Relaxed structures: ScSe2

Sheets with different numbers of (010) layers were taken from layered ScSe2, stacked as in the bulk. Each sheet stands free in vacuum, and its atoms and in-plane lattice relaxed.

ScSe2 (P-1), relaxed in HSE06+D3 (VASP):
{"group": "P-1", "cell": {"a": 3.85, "b": 6.043, "c": 7.117, "alpha": 69.44, "beta": 82.44, "gamma": 81.54}, "sites": [["Sc", "2i", 0.1969, 0.4654, 0.2258], ["Se", "2i", 0.2165, 0.7824, 0.8663], ["Se", "2i", 0.4036, 0.3098, 0.6136]]}

ScSe2 (P-1), relaxed in rVV10 (our DFT code):
{"group": "P-1", "cell": {"a": 3.892, "b": 5.983, "c": 7.183, "alpha": 69.87, "beta": 82.88, "gamma": 81.42}, "sites": [["Sc", "2i", 0.1981, 0.4684, 0.2278], ["Se", "2i", 0.2132, 0.7861, 0.867], ["Se", "2i", 0.4015, 0.2984, 0.6162]]}

ScSe2 (P-1), relaxed in r2SCAN+D3(BJ) (our DFT code):
{"group": "P-1", "cell": {"a": 3.847, "b": 5.949, "c": 7.112, "alpha": 69.73, "beta": 82.57, "gamma": 80.97}, "sites": [["Sc", "2i", 0.1973, 0.4657, 0.2273], ["Se", "2i", 0.2114, 0.7849, 0.8682], ["Se", "2i", 0.4064, 0.3038, 0.6142]]}

A sheet of ScSe2 (P-1), 1 layer, relaxed in HSE06+D3 (VASP):
6
Lattice="7.083 -0.0727 0 -0.5152 3.8288 0 0 0 16.194" pbc="T T F"
Se 5.374 3.105 6.464
Se 1.871 1.711 7.082
Sc 4.488 1.012 7.823
Sc 0.042 3.401 8.371
Se 2.658 2.703 9.112
Se 6.239 1.236 9.73

A sheet of ScSe2 (P-1), 1 layer, relaxed in rVV10 (our DFT code):
6
Lattice="7.1312 -0.076 0 -0.5201 3.8626 0 0 0 16.194" pbc="T T F"
Se 5.418 3.136 6.442
Se 1.871 1.714 7.057
Sc 4.516 1.019 7.817
Sc 0.042 3.432 8.377
Se 2.687 2.737 9.137
Se 6.271 1.239 9.752

A sheet of ScSe2 (P-1), 1 layer, relaxed in r2SCAN+D3(BJ) (our DFT code):
6
Lattice="7.0758 -0.0789 0 -0.5181 3.8282 0 0 0 16.194" pbc="T T F"
Se 5.375 3.103 6.466
Se 1.86 1.706 7.08
Sc 4.479 1.007 7.816
Sc 0.042 3.401 8.378
Se 2.661 2.703 9.114
Se 6.221 1.227 9.728

A sheet of ScSe2 (P-1), 2 layers, relaxed in HSE06+D3 (VASP):
12
Lattice="7.104 -0.0426 0 -0.5002 3.8208 0 0 0 21.7757" pbc="T T F"
Se 5.421 3.167 6.509
Se 1.962 1.77 7.061
Sc 4.528 1.082 7.88
Sc 0.15 3.457 8.323
Se 2.701 2.744 9.172
Se 6.365 1.329 9.72
Se 3.26 3.703 12.055
Se -0.181 2.33 12.604
Sc 2.37 1.617 13.452
Sc 5.596 0.129 13.896
Se 0.558 3.304 14.715
Se 4.203 1.865 15.267

A sheet of ScSe2 (P-1), 2 layers, relaxed in rVV10 (our DFT code):
12
Lattice="7.1634 -0.0182 0 -0.4911 3.8591 0 0 0 21.7757" pbc="T T F"
Se 5.437 3.235 6.553
Se 1.953 1.783 7.059
Sc 4.512 1.127 7.939
Sc 0.169 3.5 8.331
Se 2.72 2.81 9.297
Se 6.413 1.369 9.774
Se 3.309 3.749 12.002
Se -0.161 2.326 12.479
Sc 2.39 1.637 13.445
Sc 5.701 0.132 13.837
Se 0.606 3.354 14.717
Se 4.285 1.883 15.222

A sheet of ScSe2 (P-1), 2 layers, relaxed in r2SCAN+D3(BJ) (our DFT code):
12
Lattice="7.0983 -0.0326 0 -0.4945 3.8182 0 0 0 21.7757" pbc="T T F"
Se 5.392 3.176 6.595
Se 1.933 1.762 7.115
Sc 4.478 1.09 7.956
Sc 0.152 3.456 8.376
Se 2.683 2.749 9.28
Se 6.341 1.335 9.781
Se 3.282 3.707 11.995
Se -0.158 2.326 12.496
Sc 2.374 1.619 13.4
Sc 5.64 0.135 13.819
Se 0.592 3.313 14.661
Se 4.232 1.867 15.181

A sheet of ScSe2 (P-1), 3 layers, relaxed in HSE06+D3 (VASP):
18
Lattice="7.1075 -0.0387 0 -0.4984 3.8199 0 0 0 27.3573" pbc="T T F"
Se 5.459 3.176 6.448
Se 1.994 1.782 7.019
Sc 4.567 1.092 7.821
Sc 0.174 3.461 8.276
Se 2.737 2.758 9.115
Se 6.394 1.337 9.664
Se 3.301 3.752 12.088
Se -0.117 2.38 12.605
Sc 2.409 1.669 13.483
Sc 5.678 0.195 13.874
Se 0.599 3.342 14.752
Se 4.288 1.931 15.27
Se 1.694 0.526 17.693
Se 4.852 2.925 18.242
Sc 0.308 2.261 19.082
Sc 3.52 0.772 19.536
Se 6.093 0.082 20.339
Se 2.131 2.507 20.909

A sheet of ScSe2 (P-1), 3 layers, relaxed in rVV10 (our DFT code):
18
Lattice="7.1697 -0.0167 0 -0.4907 3.861 0 0 0 27.3573" pbc="T T F"
Se 5.455 3.191 6.506
Se 1.962 1.751 7.057
Sc 4.542 1.082 7.898
Sc 0.15 3.455 8.32
Se 2.727 2.775 9.247
Se 6.411 1.326 9.74
Se 3.331 3.807 12.078
Se -0.122 2.385 12.545
Sc 2.405 1.7 13.504
Sc 5.76 0.209 13.853
Se 0.626 3.402 14.812
Se 4.343 1.963 15.279
Se 1.753 0.583 17.617
Se 4.946 2.996 18.11
Sc 0.354 2.332 19.038
Sc 3.623 0.828 19.46
Se 6.203 0.159 20.301
Se 2.219 2.58 20.851

A sheet of ScSe2 (P-1), 3 layers, relaxed in r2SCAN+D3(BJ) (our DFT code):
18
Lattice="7.1017 -0.034 0 -0.4955 3.8179 0 0 0 27.3573" pbc="T T F"
Se 5.415 3.142 6.555
Se 1.947 1.74 7.111
Sc 4.509 1.055 7.92
Sc 0.144 3.423 8.369
Se 2.698 2.722 9.236
Se 6.343 1.3 9.754
Se 3.301 3.754 12.098
Se -0.121 2.375 12.583
Sc 2.39 1.668 13.489
Sc 5.693 0.2 13.868
Se 0.606 3.344 14.774
Se 4.285 1.932 15.26
Se 1.739 0.567 17.604
Se 4.889 2.964 18.121
Sc 0.341 2.297 18.988
Sc 3.573 0.813 19.438
Se 6.136 0.128 20.246
Se 2.172 2.544 20.802
